Relaxed structures: CaNi4Al8

One point defect at a time was put into CaNi4Al8: Al vacancy (14-fold site); Ca-on-Ni antisite. The perfect cell has 26 atoms. Its lattice was held, and the atoms relaxed.

CaNi4Al8 (C2/m), relaxed in r2SCAN:
{"group": "C2/m", "cell": {"a": 9.936, "b": 8.558, "c": 5.049, "beta": 120.54}, "sites": [["Al", "4g", 0, 0.3433, 0], ["Al", "4h", 0, 0.2237, 0.5], ["Al", "4i", 0.1565, 0.5, 0.6563], ["Al", "4i", 0.2237, 0, 0.7235], ["Ca", "2a", 0, 0, 0], ["Ni", "4e", 0.25, 0.25, 0], ["Ni", "4f", 0.25, 0.25, 0.5]]}

CaNi4Al8 (C2/m), relaxed in PBEsol:
{"group": "C2/m", "cell": {"a": 9.919, "b": 8.538, "c": 5.049, "beta": 120.6}, "sites": [["Al", "4g", 0, 0.3422, 0], ["Al", "4h", 0, 0.2231, 0.5], ["Al", "4i", 0.1576, 0.5, 0.6575], ["Al", "4i", 0.223, 0, 0.7228], ["Ca", "2a", 0, 0, 0], ["Ni", "4e", 0.25, 0.25, 0], ["Ni", "4f", 0.25, 0.25, 0.5]]}

CaNi4Al8 (C2/m), relaxed in r2SCAN+rVV10:
{"group": "C2/m", "cell": {"a": 9.917, "b": 8.543, "c": 5.038, "beta": 120.53}, "sites": [["Al", "4g", 0, 0.3432, 0], ["Al", "4h", 0, 0.2235, 0.5], ["Al", "4i", 0.1566, 0.5, 0.6567], ["Al", "4i", 0.2234, 0, 0.7236], ["Ca", "2a", 0, 0, 0], ["Ni", "4e", 0.25, 0.25, 0], ["Ni", "4f", 0.25, 0.25, 0.5]]}

A neutral Al vacancy (14-fold site) in CaNi4Al8 (C2/m), 26-atom cell, relaxed in r2SCAN:
25
Lattice="-4.279 4.279 2.5245 4.279 4.279 2.5245 4.279 4.279 -7.5736" pbc="T T T"
Al 4.204 6.229 -5.057
Al 2.371 4.262 -5.035
Ni 2.121 6.337 -3.752
Ni 6.382 6.442 -3.789
Ni 6.358 10.589 -3.826
Al 1.961 8.575 -2.563
Al 1.322 4.279 -2.525
Al 0.005 6.655 -2.53
Al 4.251 7.212 -2.512
Al 4.264 9.909 -2.509
Ni 2.121 2.221 -1.297
Ni 6.406 6.416 -1.279
Ni 2.127 6.421 -1.245
Al -0.015 2.928 -0.015
Al 2.371 4.296 -0.014
Al -0.028 5.625 -0.013
Al 4.284 6.182 0.005
Ca 0.001 8.558 0
Al 2.918 8.558 0
Ni 2.079 2.248 1.301
Ni 2.103 6.395 1.264
Ca -4.015 4.279 2.525
Al 1.499 4.279 2.525
Al -0.075 6.608 2.532
Al 1.961 8.541 2.563

A neutral Al vacancy (14-fold site) in CaNi4Al8 (C2/m), 26-atom cell, relaxed in PBEsol:
25
Lattice="-4.269 4.269 2.5247 4.269 4.269 2.5247 4.269 4.269 -7.5741" pbc="T T T"
Al 4.191 6.225 -5.056
Al 2.376 4.252 -5.035
Ni 2.112 6.322 -3.754
Ni 6.37 6.422 -3.789
Ni 6.339 10.567 -3.823
Al 1.952 8.556 -2.576
Al 1.33 4.269 -2.525
Al 0.005 6.642 -2.529
Al 4.243 7.187 -2.518
Al 4.252 9.892 -2.514
Ni 2.112 2.216 -1.295
Ni 6.392 6.399 -1.278
Ni 2.123 6.409 -1.246
Al -0.017 2.915 -0.01
Al 2.376 4.287 -0.015
Al -0.026 5.62 -0.007
Al 4.274 6.165 0.004
Ca 0.003 8.538 0
Al 2.901 8.538 0
Ni 2.07 2.24 1.299
Ni 2.101 6.385 1.264
Ca -4.007 4.269 2.525
Al 1.499 4.269 2.525
Al -0.078 6.582 2.532
Al 1.952 8.52 2.576

A neutral Al vacancy (14-fold site) in CaNi4Al8 (C2/m), 26-atom cell, relaxed in r2SCAN+rVV10:
25
Lattice="-4.2713 4.2713 2.5188 4.2713 4.2713 2.5188 4.2713 4.2713 -7.5563" pbc="T T T"
Al 2.369 4.254 -5.024
Al 4.197 6.217 -5.045
Ni 6.372 6.429 -3.78
Ni 6.347 10.573 -3.816
Ni 2.118 6.327 -3.745
Al 1.956 8.559 -2.562
Al 1.321 4.271 -2.519
Al 0.005 6.645 -2.524
Al 4.245 7.198 -2.507
Al 4.256 9.892 -2.504
Ni 2.118 2.215 -1.292
Ni 6.395 6.404 -1.276
Ni 2.124 6.41 -1.243
Al -0.015 2.922 -0.015
Al 2.369 4.288 -0.013
Al -0.027 5.616 -0.012
Al 4.277 6.169 0.005
Ca 0.002 8.543 0
Al 2.912 8.543 0
Ni 2.076 2.241 1.297
Ni 2.1 6.385 1.261
Ca -4.015 4.271 2.519
Al 1.489 4.271 2.519
Al -0.075 6.596 2.527
Al 1.956 8.526 2.562

A neutral Ca-on-Ni antisite in CaNi4Al8 (C2/m), 26-atom cell, relaxed in r2SCAN:
26
Lattice="-4.279 4.279 2.5245 4.279 4.279 2.5245 4.279 4.279 -7.5736" pbc="T T T"
Al 2.379 4.213 -5.04
Al 4.16 6.086 -4.933
Al 5.566 8.717 -4.903
Ni 2.14 2.14 -3.787
Ni 2.146 6.402 -3.752
Al 1.342 4.284 -2.565
Ca 4.279 4.279 -2.525
Al -0.019 6.615 -2.503
Al 4.302 7.195 -2.513
Al 1.904 8.421 -2.414
Al 4.436 9.848 -2.401
Ni 2.153 2.216 -1.316
Ni 2.14 6.419 -1.262
Ni 2.126 10.621 -1.209
Al -0.157 2.989 -0.123
Al 2.375 4.416 -0.11
Ca 0 0 0
Al -0.023 5.642 -0.012
Al 4.298 6.222 -0.021
Al 2.938 8.553 0.041
Ni 2.133 6.436 1.228
Ni -2.14 2.14 1.262
Ca 2.14 2.14 1.262
Al -1.287 4.12 2.379
Al 0.119 6.751 2.409
Al 1.9 8.624 2.516

A neutral Ca-on-Ni antisite in CaNi4Al8 (C2/m), 26-atom cell, relaxed in PBEsol:
26
Lattice="-4.269 4.269 2.5247 4.269 4.269 2.5247 4.269 4.269 -7.5741" pbc="T T T"
Al 2.374 4.202 -5.046
Al 4.157 6.065 -4.94
Al 5.567 8.696 -4.927
Ni 2.135 2.135 -3.787
Ni 2.142 6.377 -3.752
Al 1.35 4.274 -2.564
Ca 4.269 4.269 -2.525
Al -0.019 6.602 -2.507
Al 4.289 7.167 -2.514
Al 1.892 8.406 -2.424
Al 4.422 9.836 -2.415
Ni 2.15 2.213 -1.315
Ni 2.135 6.404 -1.262
Ni 2.119 10.594 -1.21
Al -0.153 2.971 -0.11
Al 2.377 4.401 -0.101
Ca 0 0 0
Al -0.02 5.641 -0.011
Al 4.288 6.205 -0.018
Al 2.919 8.534 0.04
Ni 2.127 6.43 1.228
Ni -2.135 2.135 1.262
Ca 2.135 2.135 1.262
Al -1.298 4.111 2.402
Al 0.112 6.743 2.416
Al 1.895 8.605 2.521

A neutral Ca-on-Ni antisite in CaNi4Al8 (C2/m), 26-atom cell, relaxed in r2SCAN+rVV10:
26
Lattice="-4.2713 4.2713 2.5188 4.2713 4.2713 2.5188 4.2713 4.2713 -7.5563" pbc="T T T"
Al 2.376 4.206 -5.029
Al 4.154 6.074 -4.924
Al 5.557 8.701 -4.895
Ni 2.136 2.136 -3.778
Ni 2.142 6.39 -3.744
Al 1.34 4.276 -2.559
Ca 4.271 4.271 -2.519
Al -0.019 6.605 -2.498
Al 4.293 7.182 -2.507
Al 1.899 8.407 -2.41
Al 4.427 9.831 -2.398
Ni 2.15 2.211 -1.312
Ni 2.136 6.407 -1.259
Ni 2.122 10.603 -1.207
Al -0.156 2.982 -0.121
Al 2.373 4.407 -0.108
Ca 0 0 0
Al -0.022 5.632 -0.011
Al 4.29 6.209 -0.021
Al 2.931 8.538 0.04
Ni 2.129 6.424 1.225
Ni -2.136 2.136 1.259
Ca 2.136 2.136 1.259
Al -1.286 4.113 2.377
Al 0.117 6.74 2.405
Al 1.896 8.608 2.511
